Relaxed structures: HfNb3C4

One point defect at a time was put into HfNb3C4: C vacancy (next to 6 Nb); Nb vacancy (site 1 of 2); C interstitial. The perfect cell has 32 atoms. Its lattice was held, and the atoms relaxed.

HfNb3C4 (R-3m), relaxed in PBEsol (VASP):
{"group": "R-3m", "cell": {"a": 3.17, "c": 31.096}, "sites": [["C", "6c", 0, 0, 0.1256], ["C", "6c", 0, 0, 0.3768], ["Hf", "3a", 0, 0, 0], ["Nb", "3b", 0, 0, 0.5], ["Nb", "6c", 0, 0, 0.2486]]}

A neutral C vacancy (next to 6 Nb) in HfNb3C4 (R-3m), 32-atom cell, relaxed in PBEsol (VASP):
{"group": "R3m", "cell": {"a": 6.339, "c": 31.096}, "sites": [["C", "3a", 0, 0, 0.127], ["C", "3a", 0, 0, 0.3771], ["C", "3a", 0, 0, 0.6221], ["C", "9b", 0.0008, 0.5004, 0.623], ["C", "9b", 0.1668, 0.3336, 0.7103], ["C", "9b", 0.167, 0.334, 0.4592], ["C", "9b", 0.1671, 0.3342, 0.2077], ["Hf", "3a", 0, 0, 0.9993], ["Hf", "9b", 0.0007, 0.5004, 0.9999], ["Nb", "3a", 0, 0, 0.2479], ["Nb", "3a", 0, 0, 0.5004], ["Nb", "3a", 0, 0, 0.7524], ["Nb", "9b", 0.0099, 0.505, 0.2492], ["Nb", "9b", 0.1677, 0.3355, 0.0849], ["Nb", "9b", 0.172, 0.3441, 0.8322]]}

A neutral Nb vacancy (site 1 of 2) in HfNb3C4 (R-3m), 32-atom cell, relaxed in PBEsol (VASP):
{"group": "R3m", "cell": {"a": 6.339, "c": 31.096}, "sites": [["C", "3a", 0, 0, 0.1252], ["C", "3a", 0, 0, 0.3772], ["C", "3a", 0, 0, 0.6234], ["C", "3a", 0, 0, 0.8739], ["C", "9b", 0.0011, 0.5005, 0.8743], ["C", "9b", 0.0064, 0.5032, 0.1264], ["C", "9b", 0.1674, 0.3347, 0.9564], ["C", "9b", 0.1721, 0.3442, 0.7098], ["Hf", "3a", 0, 0, 0.9989], ["Hf", "9b", 0.1682, 0.3365, 0.3352], ["Nb", "3a", 0, 0, 0.2479], ["Nb", "3a", 0, 0, 0.5019], ["Nb", "9b", 0, 0.5, 0.2487], ["Nb", "9b", 0.0032, 0.5016, 0.7508], ["Nb", "9b", 0.0054, 0.5027, 0.4984]]}

A neutral C interstitial in HfNb3C4 (R-3m), 32-atom cell, relaxed in PBEsol (VASP):
33
Lattice="-3.1696 5.4899 0 -3.1696 -5.4899 0 0 3.66 10.3654" pbc="T T T"
C -2.838 -2.004 1.019
C -3.04 -3.468 1.332
C -1.671 -1.097 1.332
C -3.128 1.823 1.304
C -4.867 -0.832 1.386
Nb -4.745 0.914 2.627
Nb -3.148 3.678 2.627
Nb -1.619 0.952 2.664
Nb -3.249 -1.767 2.956
C -4.759 2.765 3.933
C -3.186 5.517 3.897
C -3.165 0.071 3.964
C -1.629 2.732 3.964
Nb -3.173 1.85 5.169
Nb -4.722 4.614 5.204
Nb -1.623 4.614 5.191
Nb -3.172 7.299 5.204
C -3.159 -1.819 6.446
C -4.743 0.926 6.448
C -3.158 3.671 6.448
C -1.573 0.926 6.455
Nb -3.166 0.019 7.701
Nb -4.73 2.748 7.728
Nb -1.584 2.759 7.701
Nb -3.136 5.488 7.704
C -3.132 1.826 8.869
C -4.729 4.526 8.964
C -1.574 4.586 9.003
C -3.099 7.349 8.964
Hf -4.564 6.312 10.154
Hf -3.159 -1.819 10.322
Hf -4.701 0.949 10.334
Hf -3.158 3.623 10.334
